Orthorhombic MgCd2SnS4 from first principles

This crystal was built from MgCd2SnO4 (Imm2; itself made from SnO by substitution) by replacing O by S.

We optimised the atoms and lattice with plane-wave r2SCAN+rVV10 in VASP, keeping the symmetry. We then ran the hybrid HSE06 (VASP) on the result. For comparison we relaxed it with rev-vdW-DF2 (VASP).

Computing times, on virtual CPUs of a shared Intel Xeon server
Method | k-points | One run
r2SCAN+rVV10 (VASP) | 7×7×7 | 3.7 min on 8 CPUs
rev-vdW-DF2 (VASP) | 7×7×7 | 2.3 min on 4 CPUs
HSE06 (VASP) | 6×6×6 | 22 min on 16 CPUs
One run is the wall time to compute the 8-atom cell from scratch, at fixed geometry with those k-points, plus any analysis of its bands, orbitals and charges, which differs between methods. HSE06 (VASP) takes its exact exchange from every second k-point along each axis.

A machine-learned potential finds that this structure, once disturbed, distorts and gains at least 309 meV per atom. The formation energy's elemental references include the S8 molecule. Optical values are for the mean permittivity over polarisations, from direct transitions, broadened by 0.1 eV or more, and lack excitons, local fields and phonons. They have a k-mesh of their own (10×10×10), which can leave them a few per cent off. For HSE06 they come from the transitions of r2SCAN+rVV10, all moved by the difference between the direct gaps, which can jump by a few tenths of an eV where that gap changes its k-point or its bands. The onset of absorption is not the band gap. In tests on known crystals, it was typically 23% too low in PBEsol and 8% too low in r2SCAN, but 9% too high with the hybrid HSE06. In tests on transparent crystals, the index at 589 nm was typically 11% too high in PBEsol and 6% too high in r2SCAN, and 3 or 4% off with the hybrid HSE06.

The crystal is orthorhombic (Imm2). Its primitive cell in POSCAR format:
MgCd2SnS4
1.0
-3.5283 3.5274 4.0434
3.5283 -3.5274 4.0434
3.5283 3.5274 -4.0434
S Mg Cd Sn
4 1 2 1
Direct
0.9766 0.4853 0.9871
0.4982 0.4853 0.5086
0.4982 0.9895 0.0129
0.9766 0.9895 0.4914
0.6881 0.6881 0
0.1744 0.1744 0
0.2993 0.7993 0.5
0.8886 0.3886 0.5

Property | Method and value
Band gap (eV) | r2SCAN+rVV10 gives 0.18, HSE06 gives 0.69, rev-vdW-DF2 gives 0.00
Formation energy (eV/atom) | r2SCAN+rVV10 gives −0.588, rev-vdW-DF2 gives −0.523
Volume per atom (Å³) | r2SCAN+rVV10 gives 25.16, rev-vdW-DF2 gives 25.03
Onset of strong absorption (10 per μm), in eV | r2SCAN+rVV10 gives 2.12, HSE06 gives 2.45
Reflectance at 589 nm (%) | r2SCAN+rVV10 gives 26.8, HSE06 gives 24.0, rev-vdW-DF2 gives 32.1
Refractive index at 589 nm | r2SCAN+rVV10 gives 3.07, HSE06 gives 2.89, rev-vdW-DF2 gives 3.40

The r2SCAN+rVV10 gap is so narrow that the bands may be crossed or inverted.